Relaxed structures: Ag2Ni3Sn2

Films of Ag2Ni3Sn2 with (001) faces were cut to different thicknesses. Each has the bulk's composition, and bare surfaces. Indices refer to the conventional cell of the ordered crystal (C2/m). The in-plane lattice was held at the bulk's, and all atoms relaxed.

Ag2Ni3Sn2 (C2/m), relaxed in PBE (VASP):
{"group": "C2/m", "cell": {"a": 11.994, "b": 4.056, "c": 5.405, "beta": 110.09}, "sites": [["Ag", "4i", 0.1815, 0, 0.8243], ["Ni", "2a", 0, 0, 0], ["Ni", "4i", 0.2096, 0, 0.3471], ["Sn", "4i", 0.0726, 0.5, 0.3144]]}

The (001) surface of Ag2Ni3Sn2 (C2/m), 5.1 Å film, relaxed in PBE (VASP):
7
Lattice="6.3305 0 0 -1.2996 3.8426 0 0 0 16.5237" pbc="T T F"
Ni 3.545 1.199 6.661
Sn 1.492 2.646 6.679
Ag 4.407 3.632 7.295
Ni 1.759 0.595 8.262
Ag 4.142 1.401 9.229
Sn 0.726 2.387 9.844
Ni 5.004 3.834 9.862

The (001) surface of Ag2Ni3Sn2 (C2/m), 10.2 Å film, relaxed in PBE (VASP):
14
Lattice="6.3305 0 0 -1.2996 3.8426 0 0 0 21.5995" pbc="T T F"
Sn 1.398 2.614 6.637
Ni 3.483 1.178 6.675
Ag 4.297 3.595 7.397
Ni 1.643 0.556 8.17
Ag 4.03 1.363 9.241
Sn 0.829 2.421 9.832
Ni 4.997 3.831 10.018
Ni 5.311 1.796 11.582
Sn 3.149 3.206 11.767
Ag 1.247 0.422 12.358
Ni 3.634 1.229 13.43
Ag -0.32 2.033 14.203
Ni 1.794 0.607 14.924
Sn 2.579 3.013 14.963

The (001) surface of Ag2Ni3Sn2 (C2/m), 15.2 Å film, relaxed in PBE (VASP):
21
Lattice="6.3305 0 0 -1.2996 3.8426 0 0 0 26.6753" pbc="T T F"
Sn 1.409 2.618 6.642
Ni 3.49 1.18 6.671
Ag 4.299 3.595 7.395
Ni 1.641 0.555 8.169
Ag 4.025 1.361 9.235
Sn 0.787 2.407 9.82
Ni 4.977 3.824 10.027
Ni 5.273 1.783 11.586
Sn 3.095 3.188 11.734
Ag 1.141 0.386 12.44
Ni 3.518 1.19 13.338
Ag -0.436 1.994 14.236
Sn 2.642 3.035 14.941
Ni 1.763 0.596 15.09
Ni 0.76 2.398 16.648
Sn 4.949 3.815 16.855
Ag 3.011 1.018 17.44
Ni 5.395 1.825 18.506
Ag 1.437 2.627 19.28
Ni 3.546 1.199 20.004
Sn 4.327 3.605 20.033
